Relaxed structures: Ba3Ti2O7

In Ba3Ti2O7, one O atom in 14 (site 3 of 3) was replaced by H or N. All runs used one cell of 24 atoms, in which the atoms and the lattice relaxed.

Ba3Ti2O7 (Fmm2), relaxed in r2SCAN (VASP):
{"group": "Fmm2", "cell": {"a": 5.688, "b": 21.281, "c": 5.698}, "sites": [["Ba", "4a", 0, 0, 0.7435], ["Ba", "8c", 0, 0.1836, 0.7446], ["O", "4a", 0, 0, 0.2549], ["O", "8c", 0, 0.1863, 0.2545], ["O", "16e", 0.2464, 0.0945, 0.0059], ["Ti", "8c", 0, 0.095, 0.2342]]}

Ba3Ti2O7 (Fmm2), relaxed in PBEsol (Quantum ESPRESSO):
{"group": "Fmm2", "cell": {"a": 5.658, "b": 21.163, "c": 5.667}, "sites": [["Ba", "4a", 0, 0, 0.7435], ["Ba", "8c", 0, 0.1835, 0.7447], ["O", "4a", 0, 0, 0.2552], ["O", "8c", 0, 0.1866, 0.2549], ["O", "16e", 0.2467, 0.0945, 0.0056], ["Ti", "8c", 0, 0.0951, 0.234]]}

H substituting for O (site 3 of 3) in Ba3Ti2O7 (Fmm2), 1 in 14, spin-polarized, relaxed in r2SCAN (VASP):
{"group": "Cmmm", "cell": {"a": 5.679, "b": 21.408, "c": 5.677}, "sites": [["Ba", "2a", 0, 0, 0], ["Ba", "2c", 0, 0.5, 0.5], ["Ba", "4i", 0, 0.1819, 0], ["Ba", "4j", 0, 0.3167, 0.5], ["H", "2b", 0, 0.5, 0], ["O", "2d", 0, 0, 0.5], ["O", "4i", 0, 0.3107, 0], ["O", "4j", 0, 0.1857, 0.5], ["O", "16r", 0.2462, 0.4065, 0.2464], ["Ti", "4i", 0, 0.3984, 0], ["Ti", "4j", 0, 0.0941, 0.5]]}

H substituting for O (site 3 of 3) in Ba3Ti2O7 (Fmm2), 1 in 14, spin-polarized, relaxed in PBEsol (Quantum ESPRESSO):
{"group": "Cmmm", "cell": {"a": 5.647, "b": 21.284, "c": 5.646}, "sites": [["Ba", "2a", 0, 0, 0], ["Ba", "2c", 0, 0.5, 0.5], ["Ba", "4i", 0, 0.1817, 0], ["Ba", "4j", 0, 0.3169, 0.5], ["H", "2b", 0, 0.5, 0], ["O", "2d", 0, 0, 0.5], ["O", "4i", 0, 0.3104, 0], ["O", "4j", 0, 0.1858, 0.5], ["O", "16r", 0.2463, 0.4065, 0.2466], ["Ti", "4i", 0, 0.3982, 0], ["Ti", "4j", 0, 0.0942, 0.5]]}

N substituting for O (site 3 of 3) in Ba3Ti2O7 (Fmm2), 1 in 14, spin-polarized, relaxed in r2SCAN (VASP):
{"group": "Amm2", "cell": {"a": 5.681, "b": 21.442, "c": 5.697}, "sites": [["Ba", "2a", 0, 0, 0.2563], ["Ba", "2b", 0.5, 0, 0.7561], ["Ba", "4d", 0, 0.1839, 0.2559], ["Ba", "4e", 0.5, 0.184, 0.7554], ["N", "2a", 0, 0, 0.7441], ["O", "2b", 0.5, 0, 0.2455], ["O", "4d", 0, 0.188, 0.7439], ["O", "4e", 0.5, 0.186, 0.2454], ["O", "8f", 0.2462, 0.0952, 0.9949], ["O", "8f", 0.2536, 0.0952, 0.4938], ["Ti", "4d", 0, 0.0971, 0.7662], ["Ti", "4e", 0.5, 0.0953, 0.2661]]}

N substituting for O (site 3 of 3) in Ba3Ti2O7 (Fmm2), 1 in 14, spin-polarized, relaxed in PBEsol (Quantum ESPRESSO):
{"group": "Amm2", "cell": {"a": 5.654, "b": 21.301, "c": 5.664}, "sites": [["Ba", "2a", 0, 0, 0.2556], ["Ba", "2b", 0.5, 0, 0.7558], ["Ba", "4d", 0, 0.1838, 0.2558], ["Ba", "4e", 0.5, 0.1838, 0.755], ["N", "2a", 0, 0, 0.7443], ["O", "2b", 0.5, 0, 0.2452], ["O", "4d", 0, 0.1883, 0.7435], ["O", "4e", 0.5, 0.1862, 0.2451], ["O", "8f", 0.2472, 0.095, 0.995], ["O", "8f", 0.2536, 0.095, 0.4946], ["Ti", "4d", 0, 0.0966, 0.7663], ["Ti", "4e", 0.5, 0.0953, 0.266]]}
